Crystal record: IrCoSi (P4/nmm)

This crystal was modelled from RuCoSi (P4/nmm) by replacing Ru by Ir.

The geometry is from PBEsol (VASP, 450 eV cutoff) under symmetry constraints. Single-point runs followed with the hybrid HSE06 (VASP) and PBEsol+SOC (VASP). Values from the machine-learned potential MACE-MPA-0 follow a separate relaxation.

Computing times, on virtual CPUs of a shared Intel Xeon server
Method | k-points | One run
PBEsol (VASP) | 11×11×7 | not given
PBEsol+SOC (VASP) | 11×11×7 | not given
r2SCAN (VASP) | 11×11×7 | not given
mBEEF (VASP) | 11×11×7 | not given
HSE06 (VASP) | 10×10×6 | not given
MACE-MPA-0 | n/a | under 1 s on 1 CPU
PBEsol+DMFT (w2dynamics) | 16×16×10 | 5 min on 8 CPUs
One run is the wall time to compute the 6-atom cell from scratch, at fixed geometry with those k-points, plus any analysis of its bands, orbitals and charges, which differs between methods. HSE06 (VASP) takes its exact exchange from every second k-point along each axis. DMFT's k-points and times are for primitive cells, which can have fewer atoms, and one run covers its bands and all the iterations of its loop.

The properties listed below are for a state with no moment on Co. HSE06 tends to make a metal's bands too wide and its moments too large, so a GGA is often nearer to measurement. The density of states is a broadened average over interpolated bands, and can be 20% or more from the value at the Fermi level itself.

Tetragonal, P4/nmm (No. 129, origin choice 1), with a = 3.530 Å, c = 5.830 Å
Si 2c (0, 1/2, 0.250)
Co 2a (0, 0, 0)
Ir 2c (1/2, 0, 0.348)

Property | Method and value
Formation energy (eV/atom) | PBEsol gives −0.458, MACE-MPA-0 gives −0.438
Volume per atom (Å³) | PBEsol gives 12.11, MACE-MPA-0 gives 12.25
Bulk modulus (GPa) | PBEsol gives 275, MACE-MPA-0 gives 236
Density of states at E_F (states/eV per atom) | PBEsol gives 1.17, HSE06 gives 0.39, PBEsol+SOC gives 1.04
Shear modulus (GPa) | PBEsol gives 88, MACE-MPA-0 gives 82
Debye temperature from elasticity (K) | PBEsol gives 383, MACE-MPA-0 gives 370
Highest phonon at Γ (cm⁻¹) | PBEsol gives 458, MACE-MPA-0 gives 368

It has no band gap in PBEsol, and the states at the Fermi level are mainly Co d and Ir d. It has none in HSE06 either. Dynamical mean-field theory (PBEsol+DMFT in w2dynamics; U = 7.3 eV and J = 0.88 eV on Co d) describes the paramagnet at 600 K. Such results depend on U and J. The paramagnet is a Fermi liquid. It has a mass enhancement of 1.3 and no large unscreened d moment.

At 0 K, PBEsol finds no imaginary vibration at the zone centre.